Hf2Ti7C6 (P1)

This crystal was modelled from Hf3C2 (R-3m) by replacing 77.8% of the Hf by Nb in an ordered pattern, then replacing Nb by Ti.

r2SCAN: meta-GGA DFT (our DFT code), gave the structure
HSE06: hybrid DFT (our DFT code), at the r2SCAN geometry
PBEsol: plane-wave DFT (our DFT code), relaxed for itself

Computing times, on virtual CPUs of a shared AMD EPYC server
Method | k-points | One run
r2SCAN (our DFT code) | 7×7×4 | 3.6 min on 2 CPUs
r2SCAN (VASP) | 7×7×4 | not given
PBEsol (our DFT code) | 7×7×4 | 2.6 min on 1 CPU
HSE06 (our DFT code) | 7×7×4 | 3.1 min on 8 CPUs
One run is the wall time to compute the 15-atom cell from scratch, at fixed geometry with those k-points, plus any analysis of its bands, orbitals and charges, which differs between methods.

The formation energy's elemental references include diamond-cubic C. HSE06 tends to make a metal's bands too wide and its moments too large, so a GGA is often nearer to measurement. The density of states is a broadened average over interpolated bands, and can be 20% or more from the value at the Fermi level itself.

The crystal is triclinic (P1). Its primitive cell in fractional coordinates:
a, b, c = 5.413, 5.413, 7.754 Å; α, β, γ = 103.31°, 83.23°, 119.92°
C 0.3296 0.2819 0.8249
C 0.6731 0.9378 0.825
C 0.0016 0.6099 0.8248
C 0.0042 0.3918 0.1789
C 0.3267 0.0523 0.1786
C 0.6648 0.7299 0.1789
Ti 0.9998 0.9999 0.0008
Ti 0.333 0.6667 0.0006
Ti 0.9963 0.7716 0.3198
Ti 0.3303 0.4354 0.3199
Ti 0.6673 0.1056 0.3193
Ti 0.6689 0.5636 0.6816
Ti 0.0029 0.2298 0.6813
Hf 0.6661 0.3332 0.0013
Hf 0.3355 0.8905 0.6643

At 0 K, the machine-learned potential PET-OMAD-S finds no imaginary vibration in a supercell of 60 atoms.

Property | Method and value
Formation energy (eV/atom) | r2SCAN gives −0.885, PBEsol gives −0.789
Volume per atom (Å³) | r2SCAN gives 12.78, PBEsol gives 12.46
Density of states within 0.4 eV of E_F (states/eV per atom) | r2SCAN gives 0.53, HSE06 gives 0.40, PBEsol gives 0.56

It has no band gap in r2SCAN, and the states at the Fermi level are mainly Ti d. It has none in HSE06 either.